Monoclinic Pt3Ga2Sn2 from first principles

This crystal was derived from Ni3Ga2Sn2 (Cm; itself made from Ni3Sn4 by substitution) by replacing Ni by Pt.

We optimised the atoms and lattice with plane-wave PBE in GPAW, keeping the symmetry. For comparison we relaxed it with the machine-learned potential SevenNet-l3i5.

Computing times, on virtual CPUs of a shared server
Method | k-points | One run
PBE (GPAW) | 9×9×7 | 4.4 min on 8 CPUs
r2SCAN+rVV10 (VASP) | 9×9×7 | not given
SevenNet-l3i5 | n/a | under 1 s on 1 CPU
One run is the wall time to compute the 7-atom cell from scratch, at fixed geometry with those k-points, plus any analysis of its bands, orbitals and charges, which differs between methods.

The density of states is a broadened average over interpolated bands, and can be 20% or more from the value at the Fermi level itself.

Formation energy (eV/atom): PBE gives −0.485, SevenNet-l3i5 gives −0.508
Volume per atom (Å³): PBE gives 19.63, SevenNet-l3i5 gives 19.59
Bulk modulus (GPa): SevenNet-l3i5 gives 105
Density of states at E_F (states/eV per atom): PBE gives 0.41

It has no band gap in PBE.

At 0 K, SevenNet-l3i5 finds no imaginary vibration in a supercell of 56 atoms.

The crystal is monoclinic (Cm). Its primitive cell in extended XYZ format, in Å:
7
Lattice="-6.2135 -2.0351 -0.3149 -6.2135 2.0351 -0.3149 1.2013 0 -5.3714" pbc="T T T"
Pt -11.161 0 -5.981
Pt -2.177 0 -1.818
Pt -9.196 0 -4.036
Ga -4.59 0 -4.061
Ga -9.987 0 -1.535
Sn -6.494 0 -2.098
Sn -1.296 0 -4.475